Relaxed structures: C10H4Br2N4S4

In C10H4Br2N4S4, every Br atom was replaced by Cl or I. Each began in the structure of C10H4Br2N4S4, and the atoms and the lattice relaxed within its symmetry.

C10H4Br2N4S4 (P21/c), relaxed in rVV10 (our DFT code):
{"group": "P2_1/c", "cell": {"a": 11.374, "b": 6.05, "c": 10.958, "beta": 107.92}, "sites": [["Br", "4e", 0.0724, 0.0005, 0.829], ["C", "4e", 0.1424, 0.1496, 0.5234], ["C", "4e", 0.1586, 0.2496, 0.4171], ["C", "4e", 0.2204, 0.5379, 0.0617], ["C", "4e", 0.2934, 0.5773, 0.984], ["C", "4e", 0.3816, 0.7426, 0.4909], ["H", "4e", 0.0767, 0.2069, 0.5704], ["H", "4e", 0.2224, 0.6434, 0.1428], ["N", "4e", 0.3952, 0.6024, 0.5883], ["N", "4e", 0.4349, 0.7441, 0.3978], ["S", "4e", 0.2678, 0.1184, 0.3614], ["S", "4e", 0.4682, 0.1119, 0.1515]]}

C10H4Br2N4S4 (P21/c), relaxed in r2SCAN+D3(BJ) (VASP):
{"group": "P2_1/c", "cell": {"a": 11.32, "b": 6.034, "c": 10.967, "beta": 108.27}, "sites": [["Br", "4e", 0.0746, 0.0071, 0.8301], ["C", "4e", 0.1446, 0.1462, 0.5234], ["C", "4e", 0.1604, 0.2455, 0.4172], ["C", "4e", 0.223, 0.5406, 0.0615], ["C", "4e", 0.2954, 0.5791, 0.9836], ["C", "4e", 0.3834, 0.7407, 0.4904], ["H", "4e", 0.0792, 0.2038, 0.57], ["H", "4e", 0.2259, 0.6465, 0.1421], ["N", "4e", 0.3978, 0.6011, 0.5873], ["N", "4e", 0.4359, 0.7403, 0.3978], ["S", "4e", 0.2686, 0.1151, 0.3625], ["S", "4e", 0.4694, 0.1095, 0.1513]]}

C10H4Cl2N4S4 (P21/c), relaxed in rVV10 (our DFT code):
{"group": "P2_1/c", "cell": {"a": 11.766, "b": 5.558, "c": 10.947, "beta": 105.41}, "sites": [["C", "4e", 0.1327, 0.168, 0.5114], ["C", "4e", 0.1498, 0.2266, 0.9039], ["C", "4e", 0.2113, 0.5278, 0.0526], ["C", "4e", 0.2859, 0.5675, 0.9763], ["C", "4e", 0.3771, 0.7476, 0.4872], ["Cl", "4e", 0.0725, 0.5125, 0.3208], ["H", "4e", 0.0666, 0.2282, 0.5575], ["H", "4e", 0.2132, 0.6386, 0.1351], ["N", "4e", 0.3889, 0.5967, 0.5846], ["N", "4e", 0.4348, 0.7432, 0.8973], ["S", "4e", 0.2606, 0.1367, 0.3508], ["S", "4e", 0.4639, 0.1277, 0.1487]]}

C10H4I2N4S4 (P21/c), relaxed in r2SCAN+D3(BJ) (VASP) (doubtful: it relaxed to a cell whose proportions differ from the given one's by over 8%):
{"group": "P2_1/c", "cell": {"a": 12.412, "b": 5.666, "c": 11.321, "beta": 105.08}, "sites": [["C", "4e", 0.1737, 0.1748, 0.5338], ["C", "4e", 0.1803, 0.2288, 0.9245], ["C", "4e", 0.2498, 0.5132, 0.0702], ["C", "4e", 0.3125, 0.557, 0.9885], ["C", "4e", 0.3938, 0.745, 0.9927], ["H", "4e", 0.1163, 0.2361, 0.5843], ["H", "4e", 0.2579, 0.6177, 0.1521], ["I", "4e", 0.0853, 0.547, 0.3313], ["N", "4e", 0.4109, 0.6159, 0.5899], ["N", "4e", 0.438, 0.7466, 0.3977], ["S", "4e", 0.2789, 0.1351, 0.3662], ["S", "4e", 0.4774, 0.1013, 0.1532]]}
